Relaxed structures: InGa2Al2P5

Films of InGa2Al2P5 with (100) faces were cut to different thicknesses. Each has the bulk's composition, and bare surfaces. Indices refer to the conventional cell of the ordered crystal (Imm2). On the tetragonal axes of the simpler crystal in which Al and Ga aren't told apart, (100) is of the type {100}. The in-plane lattice was held at the bulk's, and all atoms relaxed.

InGa2Al2P5 (Imm2), relaxed in PBEsol (VASP):
{"group": "Imm2", "cell": {"a": 3.91, "b": 3.914, "c": 27.735}, "sites": [["Al", "2b", 0, 0.5, 0.2018], ["Al", "2b", 0, 0.5, 0.6044], ["Ga", "2b", 0, 0.5, 0.3953], ["Ga", "2b", 0, 0.5, 0.7987], ["In", "2b", 0, 0.5, 0.9997], ["P", "2a", 0, 0, 0.1532], ["P", "2a", 0, 0, 0.347], ["P", "2a", 0, 0, 0.5565], ["P", "2a", 0, 0, 0.7504], ["P", "2a", 0, 0, 0.943]]}

The (100) surface of InGa2Al2P5 (Imm2), 3.9 Å film, relaxed in PBEsol (VASP):
20
Lattice="27.735 0 0 0 3.914 0 0 0 14.9551" pbc="T T F"
P 12.636 0 5.627
P 18.38 0 5.607
P 6.737 0 6.548
In 13.764 1.957 6.632
Al 19.125 1.957 6.652
P 1.92 0 6.897
Ga 10.841 0 7.048
P 23.843 0 6.995
Al 16.642 0 7.095
Ga 7.853 1.957 7.131
Ga 21.721 0 7.825
Al 2.775 1.957 7.86
Ga 24.708 1.957 7.907
P 9.975 1.957 7.96
P 15.788 1.957 8.059
Al 5.257 0 8.303
In 27.631 0 8.323
P 20.604 1.957 8.407
P 4.512 1.957 9.348
P 26.504 1.957 9.328

The (100) surface of InGa2Al2P5 (Imm2), 5.9 Å film, relaxed in PBEsol (VASP):
30
Lattice="27.735 0 0 0 3.914 0 0 0 16.9102" pbc="T T F"
P 1.566 0 6.202
P 6.916 0 6.337
P 12.243 0 6.274
P 18.11 0 6.334
P 23.506 0 6.323
Al 2.676 1.957 6.831
In 13.664 1.957 6.79
Ga 8.061 1.957 6.899
Al 19.248 1.957 6.884
Ga 24.662 1.957 6.874
In 0.288 0 8.455
Al 5.782 0 8.455
Ga 11.226 0 8.455
Al 16.977 0 8.455
Ga 22.399 0 8.455
P 4.395 1.957 8.455
P 9.835 1.957 8.455
P 15.595 1.957 8.455
P 21.016 1.957 8.455
P 26.404 1.957 8.455
Ga 8.061 1.957 10.011
Al 19.248 1.957 10.026
Ga 24.662 1.957 10.037
Al 2.676 1.957 10.079
In 13.664 1.957 10.121
P 6.916 0 10.573
P 12.243 0 10.636
P 18.11 0 10.576
P 23.506 0 10.587
P 1.566 0 10.709

The (100) surface of InGa2Al2P5 (Imm2), 7.8 Å film, relaxed in PBEsol (VASP):
40
Lattice="27.735 0 0 0 3.914 0 0 0 18.8653" pbc="T T F"
P 18.147 0 6.128
P 12.101 0 6.2
P 1.66 0 6.31
P 23.625 0 6.301
P 6.823 0 6.49
In 13.484 1.957 6.818
Al 19.208 1.957 6.824
Ga 24.698 1.957 7.004
Al 2.687 1.957 7.08
Ga 7.937 1.957 7.113
Al 16.864 0 8.106
Ga 11.081 0 8.325
Ga 22.319 0 8.27
P 15.519 1.957 8.265
In 0.23 0 8.415
P 20.966 1.957 8.357
Al 5.684 0 8.558
P 9.742 1.957 8.566
P 26.38 1.957 8.6
P 4.329 1.957 8.744
P 18.197 0 10.121
P 12.513 0 10.265
P 23.61 0 10.299
Al 19.551 1.957 10.307
P 7.098 0 10.509
In 14.097 1.957 10.451
Ga 24.948 1.957 10.54
P 1.652 0 10.6
Ga 8.451 1.957 10.595
Al 2.996 1.957 10.759
Al 16.555 0 11.785
Ga 21.804 0 11.752
Ga 10.83 0 11.862
Al 5.34 0 12.041
In 27.351 0 12.048
P 20.69 1.957 12.376
P 9.758 1.957 12.564
P 15.527 1.957 12.555
P 4.279 1.957 12.737
P 25.969 1.957 12.665
